Relaxed structures: HfZr3O8

One point defect at a time was put into HfZr3O8: O vacancy (next to 1 Hf and 1 Zr); Zr vacancy (site 1 of 2). The perfect cell has 24 atoms. Its lattice was held, and the atoms relaxed.

A neutral O vacancy (next to 1 Hf and 1 Zr) in HfZr3O8 (I-42m), 24-atom cell, relaxed in PBE (VASP):
23
Lattice="3.6142 0 5.2675 -3.6142 0 5.2675 0 -7.2283 0" pbc="T T T"
O -0.077 -5.361 1.016
O -0.077 -1.867 1.016
Zr -1.77 -5.45 2.641
Zr -1.77 -1.779 2.641
O 0.048 -5.481 3.669
O 0.048 -1.747 3.669
O -1.8 -3.614 4.232
O 1.857 -3.614 4.247
O -1.739 0 4.263
Hf 0.14 0 5.188
Hf -3.574 -3.614 5.265
Zr 0.035 -3.614 5.312
O -0.048 -5.476 6.27
O -0.048 -1.753 6.27
O -1.797 -3.614 6.842
O 1.804 0 6.793
O 1.661 -3.614 6.925
O -2.006 0 7.009
Zr -1.772 -5.419 7.892
Zr -1.772 -1.81 7.892
O 0.008 -5.553 8.932
O 0.008 -1.676 8.932
Zr 0.005 0 10.523

A neutral Zr vacancy (site 1 of 2) in HfZr3O8 (I-42m), 24-atom cell, spin-polarized, relaxed in PBE (VASP):
23
Lattice="3.6142 0 5.2675 -3.6142 0 5.2675 0 -7.2283 0" pbc="T T T"
Hf -0.024 -3.541 0.049
O 0.098 -5.419 0.96
O 0.121 -1.81 1.119
Zr -1.807 -5.421 2.693
O 0.061 -5.41 3.625
O 0.066 -1.783 3.87
O 1.824 -3.518 4.176
O 1.791 -0.096 4.176
O -1.794 -7.1 4.284
O -1.82 -3.742 4.284
Zr 0.027 -3.542 5.304
Hf 0.024 -0.073 5.317
Zr 3.587 -0.072 5.304
O -0.098 -5.424 6.228
O -0.121 -1.804 6.387
O 1.786 -7.058 6.688
O 1.829 -3.784 6.688
O -1.795 -7.22 6.84
O -1.819 -3.623 6.84
Zr -1.807 -5.421 7.827
Zr -1.807 -1.807 7.831
O -0.061 -5.432 8.893
O -0.066 -1.831 9.137
